Relaxed structures: Sc5Al3N8

In Sc5Al3N8, one N atom in 16 (site 2 of 4) was replaced by C, O or P. All runs used one cell of 32 atoms, in which the atoms and the lattice relaxed.

Sc5Al3N8 (P2/m), relaxed in r2SCAN+D3(BJ)-ATM:
{"group": "P2/m", "cell": {"a": 6.112, "b": 3.067, "c": 8.685, "beta": 90.23}, "sites": [["Al", "1d", 0.5, 0, 0], ["Al", "2n", 0.2519, 0.5, 0.244], ["N", "2m", 0.0116, 0, 0.2474], ["N", "2m", 0.4845, 0, 0.2402], ["N", "2n", 0.2515, 0.5, 0.496], ["N", "2n", 0.2645, 0.5, 0.0063], ["Sc", "1a", 0, 0, 0], ["Sc", "1c", 0, 0, 0.5], ["Sc", "1g", 0.5, 0, 0.5], ["Sc", "2n", 0.2554, 0.5, 0.7549]]}

C substituting for N (site 2 of 4) in Sc5Al3N8 (P2/m), 1 in 16, relaxed in r2SCAN:
32
Lattice="0 6.1692 0 -6.147 3.0846 -0.016 0.0227 3.0846 8.7233" pbc="T T T"
Al -3.075 3.083 -0.007
Sc -0.006 3.084 0.002
Al -3.075 6.171 -0.007
Sc -0.006 6.17 0.002
N -1.624 1.542 0.054
N -1.626 4.627 0.056
Al -1.544 1.542 2.116
N -2.984 3.071 2.069
N -0.049 3.07 2.147
Sc -4.563 4.627 2.11
Al -1.55 4.627 2.139
N -2.984 6.182 2.069
N -0.049 6.184 2.147
Sc -4.579 7.711 2.111
C -1.534 4.627 4.309
Sc -6.122 6.153 4.347
N -1.535 7.711 4.314
Sc -6.122 9.27 4.347
N -4.585 4.627 4.388
Sc -3.075 6.184 4.354
N -4.591 7.711 4.388
Sc -3.075 9.239 4.354
Sc -1.553 4.627 6.583
N -6.05 6.16 6.557
N -3.155 6.176 6.631
Al -4.584 7.711 6.6
Sc -1.553 7.711 6.586
N -3.155 9.247 6.631
N -6.05 9.263 6.557
Al -4.578 10.796 6.602
N -4.502 7.711 8.656
N -4.502 10.796 8.654

C substituting for N (site 2 of 4) in Sc5Al3N8 (P2/m), 1 in 16, relaxed in PBEsol:
32
Lattice="0 6.1446 0 -6.1176 3.0723 -0.021 0.0298 3.0723 8.6865" pbc="T T T"
N -1.611 1.536 0.05
Al -3.061 3.071 -0.01
Sc -0.005 3.072 0.001
N -1.613 4.608 0.049
Al -3.061 6.146 -0.01
Sc -0.005 6.145 0.001
Al -1.53 1.536 2.12
N -2.969 3.06 2.067
N -0.041 3.06 2.141
Sc -4.539 4.608 2.103
Al -1.535 4.608 2.135
N -2.969 6.157 2.067
N -0.041 6.157 2.141
Sc -4.555 7.681 2.103
C -1.52 4.608 4.299
Sc -6.088 6.129 4.324
Sc -3.056 6.159 4.333
N -1.522 7.681 4.298
Sc -6.088 9.232 4.324
Sc -3.056 9.203 4.333
N -4.562 4.608 4.361
N -4.565 7.681 4.362
N -6.024 6.136 6.521
N -6.024 9.226 6.521
Sc -1.541 4.608 6.552
N -3.134 6.151 6.592
Al -4.562 7.681 6.555
Sc -1.54 7.681 6.552
N -3.134 9.211 6.592
Al -4.555 10.753 6.558
N -4.479 7.681 8.619
N -4.479 10.753 8.618

C substituting for N (site 2 of 4) in Sc5Al3N8 (P2/m), 1 in 16, relaxed in r2SCAN+D3(BJ)-ATM:
32
Lattice="0 6.1534 0 -6.1315 3.0767 -0.016 0.0227 3.0767 8.7012" pbc="T T T"
Al -3.067 3.075 -0.007
Sc -0.005 3.076 0.001
Al -3.067 6.155 -0.007
Sc -0.005 6.154 0.001
N -1.621 1.538 0.055
N -1.622 4.615 0.055
Al -1.54 1.538 2.113
N -2.976 3.064 2.065
N -0.05 3.063 2.143
Sc -4.552 4.615 2.106
Al -1.545 4.615 2.134
N -2.976 6.166 2.065
N -0.05 6.168 2.143
Sc -4.567 7.692 2.106
C -1.53 4.615 4.298
Sc -6.106 6.137 4.336
Sc -3.067 6.168 4.343
N -1.531 7.692 4.302
Sc -6.106 9.246 4.336
Sc -3.067 9.215 4.343
N -4.573 4.615 4.378
N -4.579 7.692 4.379
N -6.034 6.145 6.54
N -6.034 9.239 6.54
Sc -1.549 4.615 6.567
N -3.148 6.16 6.614
Al -4.573 7.692 6.581
Sc -1.549 7.692 6.569
N -3.148 9.224 6.614
Al -4.567 10.768 6.584
N -4.49 7.692 8.634
N -4.49 10.768 8.632

O substituting for N (site 2 of 4) in Sc5Al3N8 (P2/m), 1 in 16, relaxed in r2SCAN:
32
Lattice="0 6.1156 0 -6.109 3.0578 -0.0065 0.0089 3.0578 8.7602" pbc="T T T"
N -1.622 4.587 0.028
N -1.622 1.529 0.055
Al -1.544 4.587 1.984
Al -1.539 1.529 2.136
N -2.94 3.073 2.113
N -2.94 6.1 2.113
N -0.1 3.077 2.173
Sc -4.547 4.587 2.153
N -0.1 6.096 2.173
Sc -4.559 7.644 2.152
N -1.532 7.644 4.346
N -4.57 4.587 4.407
O -1.533 4.587 4.43
Sc -6.094 6.103 4.379
Sc -3.062 6.129 4.385
N -4.567 7.644 4.41
Sc -6.094 9.186 4.379
Sc -3.062 9.16 4.385
N -6.023 6.123 6.584
N -3.147 6.109 6.646
Al -4.563 7.644 6.622
Sc -1.544 7.644 6.602
N -6.023 9.166 6.584
N -3.147 9.179 6.646
Al -4.559 10.702 6.622
Sc -1.552 4.587 6.662
Sc -6.082 6.119 8.748
Al -3.052 6.112 8.747
N -4.473 7.644 8.703
Sc -6.082 9.17 8.748
Al -3.052 9.176 8.747
N -4.473 10.702 8.705

O substituting for N (site 2 of 4) in Sc5Al3N8 (P2/m), 1 in 16, relaxed in PBEsol:
32
Lattice="0 6.0973 0 -6.0806 3.0486 -0.0103 0.0143 3.0486 8.7167" pbc="T T T"
N -1.608 4.573 0.026
N -1.609 1.524 0.051
Al -1.529 4.573 1.997
Al -1.526 1.524 2.133
N -2.93 3.063 2.108
Sc -4.526 4.573 2.141
N -2.93 6.083 2.108
Sc -4.534 7.622 2.14
N -0.089 3.066 2.166
N -0.089 6.079 2.166
N -1.522 7.622 4.327
N -4.548 4.573 4.381
O -1.522 4.573 4.387
Sc -6.064 6.086 4.353
Sc -3.044 6.11 4.36
N -4.544 7.622 4.383
Sc -3.044 9.133 4.36
Sc -6.064 9.157 4.353
N -6 6.106 6.544
N -6 9.137 6.544
Sc -1.541 4.573 6.626
N -3.124 6.091 6.604
Al -4.542 7.622 6.578
Sc -1.533 7.622 6.566
N -3.124 9.152 6.604
Al -4.54 10.67 6.577
Sc -6.05 6.099 8.702
Al -3.031 6.096 8.705
N -4.452 7.622 8.659
Sc -6.05 9.144 8.702
Al -3.031 9.147 8.705
N -4.453 10.67 8.661

O substituting for N (site 2 of 4) in Sc5Al3N8 (P2/m), 1 in 16, relaxed in r2SCAN+D3(BJ)-ATM:
32
Lattice="0 6.102 0 -6.0953 3.051 -0.0065 0.0089 3.051 8.7323" pbc="T T T"
N -1.619 4.577 0.029
N -1.619 1.526 0.055
Al -1.54 4.577 1.985
Al -1.535 1.526 2.132
N -2.934 3.066 2.107
Sc -4.538 4.577 2.146
N -2.934 6.087 2.107
Sc -4.548 7.628 2.145
N -0.1 3.07 2.167
N -0.1 6.083 2.167
N -1.529 7.628 4.33
N -4.56 4.577 4.396
O -1.529 4.577 4.406
Sc -6.08 6.09 4.365
Sc -3.055 6.115 4.37
N -4.556 7.628 4.398
Sc -3.055 9.14 4.37
Sc -6.08 9.165 4.365
Sc -1.548 4.577 6.64
N -6.01 6.11 6.562
N -3.14 6.096 6.625
Al -4.553 7.628 6.598
Sc -1.54 7.628 6.58
N -6.01 9.145 6.562
N -3.14 9.159 6.625
Al -4.549 10.679 6.598
Sc -6.069 6.105 8.721
Al -3.045 6.099 8.72
N -4.463 7.628 8.675
Sc -6.069 9.15 8.721
Al -3.045 9.156 8.72
N -4.463 10.679 8.677

P substituting for N (site 2 of 4) in Sc5Al3N8 (P2/m), 1 in 16, relaxed in r2SCAN:
32
Lattice="0 6.2741 0 -6.244 3.1371 -0.0124 0.0178 3.1371 8.7761" pbc="T T T"
Sc -6.233 3.141 0.004
N -1.64 4.706 0.026
Sc -6.233 6.27 0.004
N -1.638 1.569 0.066
N -3.041 3.116 2.032
Al -1.648 4.706 1.958
N -3.041 6.295 2.032
Al -1.574 1.569 2.112
N -0.015 3.094 2.137
Sc -4.626 4.706 2.114
N -0.015 6.317 2.137
Sc -4.677 7.843 2.12
P -1.546 4.706 4.269
N -4.629 4.706 4.423
Sc -6.147 6.168 4.401
Sc -3.199 6.373 4.433
N -4.683 7.843 4.409
N -1.564 7.843 4.365
Sc -3.199 9.312 4.433
Sc -6.147 9.517 4.401
N -6.142 6.264 6.616
Sc -1.566 7.843 6.638
N -6.142 9.422 6.616
Sc -1.585 4.706 6.735
N -3.21 6.282 6.699
Al -4.674 7.843 6.695
N -3.21 9.403 6.699
Al -4.646 10.98 6.687
N -4.581 7.843 8.701
N -4.587 10.98 8.701
Al -3.135 6.262 8.767
Al -3.135 9.423 8.767

P substituting for N (site 2 of 4) in Sc5Al3N8 (P2/m), 1 in 16, relaxed in PBEsol:
32
Lattice="0 6.2437 0 -6.202 3.1219 -0.0162 0.023 3.1219 8.7444" pbc="T T T"
Sc -6.189 3.127 -0.002
N -1.627 4.683 0.016
Sc -6.189 6.239 -0.002
N -1.623 1.561 0.066
N -3.022 3.102 2.039
Al -1.611 4.683 1.952
N -3.022 6.264 2.039
Al -1.557 1.561 2.12
N -0.016 3.088 2.134
Sc -4.587 4.683 2.111
N -0.016 6.277 2.134
Sc -4.644 7.805 2.115
P -1.532 4.683 4.261
N -1.548 7.805 4.348
N -4.594 4.683 4.397
Sc -6.103 6.137 4.383
Sc -3.173 6.344 4.411
N -4.654 7.805 4.392
Sc -3.173 9.266 4.411
Sc -6.103 9.472 4.383
N -6.106 6.234 6.584
Al -4.647 7.805 6.648
Sc -1.553 7.805 6.607
N -6.106 9.375 6.584
Al -4.613 10.926 6.646
Sc -1.573 4.683 6.711
N -3.184 6.25 6.661
N -3.184 9.359 6.661
Al -3.106 6.234 8.734
N -4.549 7.805 8.672
Al -3.106 9.375 8.734
N -4.558 10.926 8.672

P substituting for N (site 2 of 4) in Sc5Al3N8 (P2/m), 1 in 16, relaxed in r2SCAN+D3(BJ)-ATM:
32
Lattice="0 6.2571 0 -6.2268 3.1285 -0.0122 0.0175 3.1285 8.753" pbc="T T T"
Sc -6.216 3.133 0.003
N -1.637 4.693 0.025
Sc -6.216 6.253 0.003
N -1.634 1.564 0.068
N -3.033 3.107 2.031
Al -1.637 4.693 1.955
N -3.033 6.278 2.031
Al -1.569 1.564 2.111
N -0.018 3.088 2.133
Sc -4.611 4.693 2.11
N -0.018 6.298 2.133
Sc -4.664 7.821 2.115
P -1.542 4.693 4.26
N -1.559 7.821 4.349
N -4.615 4.693 4.413
Sc -6.131 6.151 4.389
Sc -3.19 6.356 4.419
N -4.672 7.821 4.401
Sc -3.19 9.287 4.419
Sc -6.131 9.492 4.389
N -6.126 6.246 6.598
Sc -1.563 7.821 6.619
N -6.126 9.396 6.598
Sc -1.582 4.693 6.717
N -3.201 6.265 6.68
Al -4.663 7.821 6.672
N -3.201 9.378 6.68
Al -4.633 10.95 6.666
Al -3.125 6.246 8.744
N -4.568 7.821 8.679
Al -3.125 9.397 8.744
N -4.574 10.95 8.679
